Relaxed structures: In3NSb2

Films of In3NSb2 with (100) faces were cut to different thicknesses. Each has the bulk's composition, and bare surfaces. Indices refer to the conventional cell of the ordered crystal (I-4m2). The in-plane lattice was held at the bulk's, and all atoms relaxed.

In3NSb2 (I-4m2), relaxed in r2SCAN+D3(BJ)-ATM:
{"group": "I-4m2", "cell": {"a": 4.257, "c": 17.867}, "sites": [["In", "2a", 0, 0, 0], ["In", "4e", 0, 0, 0.3021], ["N", "2c", 0, 0.5, 0.25], ["Sb", "4f", 0, 0.5, 0.5981]]}

The (100) surface of In3NSb2 (I-4m2), 4.2 Å film, relaxed in r2SCAN:
12
Lattice="4.2707 0 0 0 17.9627 0 0 0 15.1039" pbc="T T F"
Sb 0 16.88 5.397
Sb 0 9.665 5.521
In 2.135 15.182 6.017
In 0 12.411 6.202
N 2.135 13.147 6.286
In 2.135 9.057 7.198
In 0 0.075 7.906
N 0 4.165 8.818
In 2.135 3.43 8.902
In 0 6.2 9.086
Sb 2.135 0.683 9.583
Sb 2.135 7.899 9.707

The (100) surface of In3NSb2 (I-4m2), 4.2 Å film, relaxed in PBEsol:
12
Lattice="4.2079 0 0 0 18.2394 0 0 0 15.1039" pbc="T T F"
Sb 0 17.082 5.408
Sb 0 9.886 5.566
In 2.104 15.382 6.107
In 0 12.616 6.325
N 2.104 13.358 6.419
In 2.104 9.193 7.236
In 0 0.074 7.868
N 0 4.238 8.685
In 2.104 3.496 8.779
In 0 6.262 8.997
Sb 2.104 0.766 9.538
Sb 2.104 7.963 9.696

The (100) surface of In3NSb2 (I-4m2), 4.2 Å film, relaxed in r2SCAN+D3(BJ)-ATM:
12
Lattice="4.2576 0 0 0 17.86 0 0 0 15.1039" pbc="T T F"
Sb 0 16.795 5.391
Sb 0 9.602 5.516
In 2.129 15.101 6.035
In 0 12.336 6.241
N 2.129 13.07 6.332
In 2.129 9.001 7.198
In 0 0.071 7.906
N 0 4.14 8.772
In 2.129 3.406 8.863
In 0 6.171 9.069
Sb 2.129 0.672 9.588
Sb 2.129 7.865 9.713

The (100) surface of In3NSb2 (I-4m2), 6.3 Å film, relaxed in r2SCAN:
18
Lattice="4.2707 0 0 0 17.9627 0 0 0 17.2079" pbc="T T F"
Sb 0 11.049 5.951
Sb 0 16.08 6.034
In 2.135 3.61 6.776
N 0 4.307 6.806
In 2.135 9.485 6.752
In 2.135 14.575 6.955
Sb 2.135 1.318 8.604
In 0 5.494 8.604
Sb 2.135 7.363 8.604
In 0 12.161 8.604
N 2.135 13.21 8.604
In 0 17.378 8.604
In 2.135 14.575 10.253
In 2.135 3.61 10.432
N 0 4.307 10.402
In 2.135 9.485 10.456
Sb 0 16.08 11.174
Sb 0 11.049 11.257

The (100) surface of In3NSb2 (I-4m2), 6.3 Å film, relaxed in PBEsol:
18
Lattice="4.2079 0 0 0 18.2394 0 0 0 17.2079" pbc="T T F"
Sb 0 11.256 5.973
Sb 0 16.335 6.035
In 2.104 3.623 6.828
N 0 4.379 6.794
In 2.104 9.671 6.818
In 2.104 14.793 6.965
Sb 2.104 1.291 8.604
In 0 5.53 8.604
Sb 2.104 7.494 8.604
In 0 12.383 8.604
N 2.104 13.425 8.604
In 0 17.596 8.604
In 2.104 14.793 10.243
In 2.104 3.623 10.38
N 0 4.379 10.414
In 2.104 9.671 10.39
Sb 0 11.256 11.235
Sb 0 16.335 11.173

The (100) surface of In3NSb2 (I-4m2), 6.3 Å film, relaxed in r2SCAN+D3(BJ)-ATM:
18
Lattice="4.2576 0 0 0 17.86 0 0 0 17.2079" pbc="T T F"
Sb 0 11.001 5.947
Sb 0 15.99 6.033
In 2.129 3.586 6.772
N 0 4.283 6.801
In 2.129 9.437 6.75
In 2.129 14.484 6.952
Sb 2.129 1.307 8.604
In 0 5.46 8.604
Sb 2.129 7.325 8.604
In 0 12.086 8.604
N 2.129 13.127 8.604
In 0 17.27 8.604
In 2.129 14.484 10.256
In 2.129 3.586 10.436
N 0 4.283 10.407
In 2.129 9.437 10.458
Sb 0 15.99 11.175
Sb 0 11.001 11.261

The (100) surface of In3NSb2 (I-4m2), 8.4 Å film, relaxed in r2SCAN:
24
Lattice="4.2707 0 0 0 17.9627 0 0 0 19.3118" pbc="T T F"
Sb 0 15.61 6.02
Sb 0 11.191 6.326
In 2.135 3.974 6.444
N 0 4.504 6.61
In 2.135 9.604 7.074
In 2.135 14.432 7.392
Sb 2.135 1.502 7.924
In 0 17.636 7.982
In 0 5.573 8.453
Sb 2.135 7.393 8.743
In 0 12.137 9.04
N 2.135 13.203 9.121
N 0 4.222 10.19
In 2.135 3.155 10.272
Sb 0 16.374 10.569
In 2.135 14.555 10.859
In 2.135 8.655 11.33
Sb 0 10.483 11.387
In 0 5.451 11.92
In 0 0.622 12.238
N 2.135 13.485 12.702
In 0 12.955 12.868
Sb 2.135 2.21 12.985
Sb 2.135 6.629 13.292

The (100) surface of In3NSb2 (I-4m2), 8.4 Å film, relaxed in PBEsol:
24
Lattice="4.2079 0 0 0 18.2394 0 0 0 19.3118" pbc="T T F"
Sb 0 15.731 6.109
In 2.104 3.988 6.404
N 0 4.58 6.521
Sb 0 11.53 6.511
In 2.104 9.868 7.193
In 2.104 14.559 7.534
Sb 2.104 1.452 7.793
In 0 17.834 7.979
In 0 5.707 8.319
Sb 2.104 7.554 8.705
In 0 12.338 9.264
N 2.104 13.414 9.313
In 2.104 3.219 10.048
N 0 4.294 9.999
Sb 0 16.674 10.606
In 2.104 14.826 10.993
In 2.104 8.715 11.332
Sb 0 10.572 11.519
In 0 5.44 11.778
In 0 0.748 12.119
Sb 2.104 2.41 12.801
N 2.104 13.7 12.791
In 0 13.108 12.908
Sb 2.104 6.612 13.203

The (100) surface of In3NSb2 (I-4m2), 8.4 Å film, relaxed in r2SCAN+D3(BJ)-ATM:
24
Lattice="4.2576 0 0 0 17.86 0 0 0 19.3118" pbc="T T F"
Sb 0 15.512 6.02
Sb 0 11.142 6.33
In 2.129 3.955 6.436
N 0 4.489 6.598
In 2.129 9.555 7.08
In 2.129 14.341 7.398
Sb 2.129 1.492 7.923
In 0 17.531 7.98
In 0 5.541 8.449
Sb 2.129 7.351 8.749
In 0 12.062 9.047
N 2.129 13.119 9.13
N 0 4.189 10.182
In 2.129 3.132 10.265
Sb 0 16.281 10.563
In 2.129 14.471 10.863
In 2.129 8.601 11.332
Sb 0 10.422 11.389
In 0 5.411 11.914
In 0 0.625 12.232
N 2.129 13.419 12.714
In 0 12.885 12.876
Sb 2.129 2.212 12.982
Sb 2.129 6.582 13.292
